Relaxed structures: Ti2CO

One point defect at a time was put into Ti2CO: Ti vacancy; C interstitial. The perfect cell has 28 atoms. Its lattice was held, and the atoms relaxed.

A neutral Ti vacancy in Ti2CO (R-3m), 28-atom cell, relaxed in PBEsol (Quantum ESPRESSO):
{"group": "R3", "cell": {"a": 7.948, "c": 15.011}, "sites": [["C", "3a", 0, 0, 0.5002], ["C", "9b", 0.0476, 0.8099, 0.1664], ["C", "9b", 0.1382, 0.4231, 0.5012], ["O", "3a", 0, 0, 0.9981], ["O", "9b", 0.0514, 0.7976, 0.6633], ["O", "9b", 0.1415, 0.4297, 0.0002], ["Ti", "3a", 0, 0, 0.2426], ["Ti", "9b", 0.0443, 0.8151, 0.9077], ["Ti", "9b", 0.0519, 0.809, 0.4242], ["Ti", "9b", 0.1373, 0.4192, 0.7562], ["Ti", "9b", 0.1547, 0.433, 0.2483]]}

A neutral C interstitial in Ti2CO (R-3m), 28-atom cell, relaxed in PBEsol (Quantum ESPRESSO):
{"group": "R3", "cell": {"a": 7.948, "c": 15.011}, "sites": [["C", "3a", 0, 0, 0.648], ["C", "3a", 0, 0, 0.7435], ["C", "9b", 0.047, 0.8117, 0.3116], ["C", "9b", 0.1464, 0.4331, 0.6387], ["O", "3a", 0, 0, 0.1427], ["O", "9b", 0.0486, 0.6123, 0.4827], ["O", "9b", 0.1432, 0.4315, 0.1443], ["Ti", "3a", 0, 0, 0.3883], ["Ti", "3a", 0, 0, 0.8862], ["Ti", "9b", 0.0406, 0.8029, 0.5686], ["Ti", "9b", 0.0441, 0.8118, 0.0511], ["Ti", "9b", 0.1221, 0.4053, 0.3887], ["Ti", "9b", 0.1474, 0.4303, 0.8999]]}
